V2SnGe (Pmmm)

V2SnGe was derived from Ti2SiGe (Pmm2; itself made from TiSi by substitution) by replacing Ti by V, then replacing Si by Sn.

How was it computed?
Structure relaxed by PBEsol in the program VASP. Relaxed separately: the machine-learned potential PET-OMat-S.

Computing times, on virtual CPUs of a shared server
Method | k-points | One run
PBEsol (VASP) | 11×10×9 | 2.5 min on 1 CPU
PET-OMat-S | n/a | under 1 s on 1 CPU
One run is the wall time to compute the 4-atom cell from scratch, at fixed geometry with those k-points, plus any analysis of its bands, orbitals and charges, which differs between methods.

A machine-learned potential finds that this structure, once disturbed, distorts and gains at least 94 meV per atom. The density of states is a broadened average over interpolated bands, and can be 20% or more from the value at the Fermi level itself. The Fermi velocity is from interpolated bands, which at times puts it 10 to 20% too low.

Where are the atoms?
The crystal is orthorhombic (Pmmm). Its primitive cell in extended XYZ format, in Å:
4
Lattice="3.4223 0 0 0 3.9906 0 0 0 4.598" pbc="T T T"
Sn 1.711 1.995 0.233
V 0 0 0.233
V 1.711 0 2.532
Ge 0 1.995 2.532

What is known of its stability?
At 0 K, PET-OMat-S finds it unstable, with imaginary vibration at the zone centre (down to 107i cm⁻¹). In PBEsol it is unstable against its elements.

What does the calculation predict?
Property | Method and value
Formation energy (eV/atom) | PBEsol gives 0.075, PET-OMat-S gives 0.130
Volume per atom (Å³) | PBEsol gives 15.70, PET-OMat-S gives 16.35
Bulk modulus (GPa) | PET-OMat-S gives 123
Density of states at E_F (states/eV per atom) | PBEsol gives 0.83
Mean Fermi velocity (10⁵ m/s) | PBEsol gives 3.6

It has no band gap in PBEsol, and the states at the Fermi level are mainly V d.